Relaxed structures: PbB2O3F2

In PbB2O3F2, a fraction x of the O atoms was replaced by S. Every composition used one cell of 8 atoms with 3 of these sites, and the atoms and the lattice relaxed.

PbB2O3F2 (P31m), relaxed in r2SCAN+rVV10 (our DFT code):
{"group": "P31m", "cell": {"a": 4.512, "c": 4.645}, "sites": [["B", "2b", "1/3", "2/3", 0.458], ["F", "2b", "1/3", "2/3", 0.7727], ["O", "3c", 0, 0.3972, 0.3599], ["Pb", "1a", 0, 0, 0.0124]]}

PbB2O3F2 (P31m), relaxed in rVV10 (our DFT code):
{"group": "P31m", "cell": {"a": 4.558, "c": 4.731}, "sites": [["B", "2b", "1/3", "2/3", 0.4571], ["F", "2b", "1/3", "2/3", 0.7729], ["O", "3c", 0, 0.3979, 0.3615], ["Pb", "1a", 0, 0, 0.0089]]}

PbB2O3F2 (P31m), relaxed in optB86b-vdW (VASP):
{"group": "P31m", "cell": {"a": 4.536, "c": 4.675}, "sites": [["B", "2b", "1/3", "2/3", 0.4568], ["F", "2b", "1/3", "2/3", 0.7751], ["O", "3c", 0, 0.3957, 0.3606], ["Pb", "1a", 0, 0, 0.0079]]}

PbB2O3F2 (P31m), relaxed in BEEF-vdW (VASP):
{"group": "P31m", "cell": {"a": 4.588, "c": 4.885}, "sites": [["B", "2b", "1/3", "2/3", 0.4578], ["F", "2b", "1/3", "2/3", 0.7604], ["O", "3c", 0, 0.4042, 0.3614], ["Pb", "1a", 0, 0, 0.0327]]}

PbB2O3F2 (P31m), relaxed in LDA (SIESTA):
{"group": "P31m", "cell": {"a": 4.47, "c": 4.519}, "sites": [["B", "2b", "1/3", "2/3", 0.4569], ["F", "2b", "1/3", "2/3", 0.7856], ["O", "3c", 0, 0.3907, 0.3616], ["Pb", "1a", 0, 0, 0.9834]]}

PbB2SO2F2 (Cm), relaxed in rVV10 (our DFT code):
{"group": "Cm", "cell": {"a": 4.589, "b": 9.303, "c": 4.877, "beta": 96.63}, "sites": [["B", "4b", 0.0234, 0.3109, 0.5277], ["F", "4b", 0.48, 0.178, 0.2288], ["O", "4b", 0.3325, 0.2965, 0.6259], ["Pb", "2a", 0.4346, 0.5, 0.0092], ["S", "2a", 0.3935, 0, 0.6726]]}

PbB2SO2F2 (Cm), relaxed in optB86b-vdW (VASP):
{"group": "Cm", "cell": {"a": 4.575, "b": 9.207, "c": 4.825, "beta": 97.07}, "sites": [["B", "4b", 0.4762, 0.1885, 0.4713], ["F", "4b", 0.0211, 0.3211, 0.7734], ["O", "4b", 0.1655, 0.2021, 0.372], ["Pb", "2a", 0.0653, 0, 0.9919], ["S", "2a", 0.1092, 0.5, 0.3282]]}

PbB2SO2F2 (Cm), relaxed in BEEF-vdW (VASP):
{"group": "Cm", "cell": {"a": 4.614, "b": 9.369, "c": 5.113, "beta": 94.6}, "sites": [["B", "4b", 0.4759, 0.1887, 0.4718], ["F", "4b", 0.0101, 0.326, 0.7545], ["O", "4b", 0.1721, 0.2057, 0.3784], ["Pb", "2a", 0.0828, 0, 0.018], ["S", "2a", 0.1009, 0.5, 0.326]]}

PbB2SO2F2 (Cm), relaxed in LDA (SIESTA):
{"group": "Cm", "cell": {"a": 4.507, "b": 9.07, "c": 4.643, "beta": 97.45}, "sites": [["B", "4b", 0.4753, 0.1883, 0.4723], ["F", "4b", 0.0221, 0.3186, 0.7852], ["O", "4b", 0.1624, 0.2003, 0.3707], ["Pb", "2a", 0.0638, 0, 0.9664], ["S", "2a", 0.1166, 0.5, 0.3307]]}

PbB2S2OF2 (Cm), relaxed in rVV10 (our DFT code):
{"group": "Cm", "cell": {"a": 5.757, "b": 8.624, "c": 5.106, "beta": 90.52}, "sites": [["B", "4b", 0.0233, 0.3471, 0.5166], ["F", "4b", 0.0038, 0.3243, 0.2437], ["O", "2a", 0.1115, 0.5, 0.5836], ["Pb", "2a", 0.39, 0.5, 0.9585], ["S", "4b", 0.2221, 0.1944, 0.692]]}

PbB2S3F2 (P31m), relaxed in rVV10 (our DFT code):
{"group": "P31m", "cell": {"a": 5.635, "c": 4.903}, "sites": [["B", "2b", "1/3", "2/3", 0.5164], ["F", "2b", "1/3", "2/3", 0.8052], ["Pb", "1a", 0, 0, 0.7902], ["S", "3c", 0, 0.3529, 0.3733]]}

PbB2S3F2 (P31m), relaxed in optB86b-vdW (VASP):
{"group": "P31m", "cell": {"a": 5.579, "c": 4.921}, "sites": [["B", "2b", "1/3", "2/3", 0.5177], ["F", "2b", "1/3", "2/3", 0.8059], ["Pb", "1a", 0, 0, 0.783], ["S", "3c", 0, 0.3508, 0.3744]]}

PbB2S3F2 (P31m), relaxed in BEEF-vdW (VASP):
{"group": "P31m", "cell": {"a": 5.647, "c": 5.23}, "sites": [["B", "2b", "1/3", "2/3", 0.5226], ["F", "2b", "1/3", "2/3", 0.7948], ["Pb", "1a", 0, 0, 0.7602], ["S", "3c", 0, 0.3569, 0.3861]]}

PbB2S3F2 (P31m), relaxed in LDA (SIESTA):
{"group": "P31m", "cell": {"a": 5.514, "c": 4.746}, "sites": [["B", "2b", "1/3", "2/3", 0.515], ["F", "2b", "1/3", "2/3", 0.811], ["Pb", "1a", 0, 0, 0.7989], ["S", "3c", 0, 0.3474, 0.3675]]}
